Relaxed structures: Mo2PtNi

In Mo2PtNi, every Ni atom was replaced by Co or Cu. Each began in the structure of Mo2PtNi, and the atoms and the lattice relaxed within its symmetry.

Mo2PtNi (Pmm2), relaxed in optPBE-vdW (VASP):
{"group": "Pmm2", "cell": {"a": 2.715, "b": 4.4, "c": 4.873}, "sites": [["Mo", "1a", 0, 0, 0.002], ["Mo", "1b", 0, 0.5, 0.33], ["Ni", "1c", 0.5, 0, 0.4935], ["Pt", "1d", 0.5, 0.5, 0.8135]]}

Mo2PtCo (Pmm2), relaxed in r2SCAN (our DFT code):
{"group": "Pmm2", "cell": {"a": 2.683, "b": 4.347, "c": 4.804}, "sites": [["Co", "1c", 0.5, 0, 0.4875], ["Mo", "1a", 0, 0, 0.9994], ["Mo", "1b", 0, 0.5, 0.3336], ["Pt", "1d", 0.5, 0.5, 0.8185]]}

Mo2PtCo (Pmm2), relaxed in PBEsol (our DFT code):
{"group": "Pmm2", "cell": {"a": 2.674, "b": 4.325, "c": 4.772}, "sites": [["Co", "1c", 0.5, 0, 0.4872], ["Mo", "1a", 0, 0, 0.999], ["Mo", "1b", 0, 0.5, 0.334], ["Pt", "1d", 0.5, 0.5, 0.8189]]}

Mo2PtCo (Pmm2), relaxed in optPBE-vdW (VASP):
{"group": "Pmm2", "cell": {"a": 2.714, "b": 4.384, "c": 4.847}, "sites": [["Co", "1c", 0.5, 0, 0.4859], ["Mo", "1a", 0, 0, 0.0005], ["Mo", "1b", 0, 0.5, 0.3338], ["Pt", "1d", 0.5, 0.5, 0.8187]]}

Mo2PtCo (Pmm2), relaxed in HSE06 (our DFT code):
{"group": "Pmm2", "cell": {"a": 2.664, "b": 4.325, "c": 4.785}, "sites": [["Co", "1c", 0.5, 0, 0.4885], ["Mo", "1a", 0, 0, 0.9982], ["Mo", "1b", 0, 0.5, 0.3332], ["Pt", "1d", 0.5, 0.5, 0.8191]]}

Mo2PtCu (Pmm2), relaxed in optPBE-vdW (VASP):
{"group": "Pmm2", "cell": {"a": 2.716, "b": 4.455, "c": 4.923}, "sites": [["Cu", "1c", 0.5, 0, 0.5031], ["Mo", "1a", 0, 0, 0.009], ["Mo", "1b", 0, 0.5, 0.3196], ["Pt", "1d", 0.5, 0.5, 0.8074]]}

Mo2PtCu (Pmm2), relaxed in HSE06 (our DFT code):
{"group": "Pmm2", "cell": {"a": 2.68, "b": 4.393, "c": 4.87}, "sites": [["Cu", "1c", 0.5, 0, 0.5057], ["Mo", "1a", 0, 0, 0.0104], ["Mo", "1b", 0, 0.5, 0.3172], ["Pt", "1d", 0.5, 0.5, 0.8057]]}
